Relaxed structures: AuCu5

The outermost plane of Cu on both faces of a (001) film of AuCu5 was replaced by Mg, Ni or Zn. The film has 12 atoms in its cell. They relaxed, at the in-plane lattice that an earlier step gave it.

A (001) film of AuCu5, about 13 Å thick ({111} on the underlying cubic axes), relaxed in PBE:
12
Lattice="2.7109 0 0 0 4.5349 0 0 0 23.8782" pbc="T T F"
Cu 0 1.414 6.543
Cu 1.355 3.765 6.601
Au 1.355 2.171 8.746
Cu 0 4.437 8.748
Cu 1.355 0.588 10.901
Cu 0 2.912 10.961
Cu 0 1.305 12.917
Cu 1.355 3.629 12.977
Au 1.355 2.046 15.133
Cu 0 4.315 15.13
Cu 1.355 0.452 17.277
Cu 0 2.803 17.336

A (001) film of AuCu5, about 13 Å thick ({111} on the underlying cubic axes), with Mg for the outermost Cu, relaxed in PBE:
12
Lattice="2.7109 0 0 0 4.5349 0 0 0 23.7935" pbc="T T F"
Mg 0 2.422 5.165
Mg 1.355 0.157 6.643
Au 1.355 2.424 8.322
Cu 0 0.166 8.981
Cu 0 2.893 10.766
Cu 1.355 0.707 11.005
Cu 1.355 3.51 12.788
Cu 0 1.324 13.028
Cu 0 4.051 14.813
Au 1.355 1.793 15.471
Mg 1.355 4.06 17.15
Mg 0 1.795 18.628

A (001) film of AuCu5, about 13 Å thick ({111} on the underlying cubic axes), with Ni for the outermost Cu, spin-polarized, relaxed in PBE:
12
Lattice="2.7109 0 0 0 4.5349 0 0 0 23.7935" pbc="T T F"
Ni 0 1.397 6.571
Ni 1.355 3.796 6.619
Au 1.355 2.18 8.708
Cu 0 4.446 8.696
Cu 1.355 0.588 10.861
Cu 0 2.913 10.916
Cu 0 1.305 12.877
Cu 1.355 3.629 12.932
Au 1.355 2.037 15.086
Cu 0 4.306 15.097
Ni 1.355 0.421 17.175
Ni 0 2.82 17.223

A (001) film of AuCu5, about 13 Å thick ({111} on the underlying cubic axes), with Zn for the outermost Cu, relaxed in PBE:
12
Lattice="2.7109 0 0 0 4.5349 0 0 0 23.7935" pbc="T T F"
Zn 0 1.53 6.219
Zn 1.355 3.819 6.346
Au 1.355 2.159 8.666
Cu 0 4.426 8.736
Cu 1.355 0.593 10.867
Cu 0 2.904 10.91
Cu 0 1.313 12.884
Cu 1.355 3.624 12.926
Au 1.355 2.058 15.127
Cu 0 4.326 15.057
Zn 1.355 0.399 17.448
Zn 0 2.688 17.575
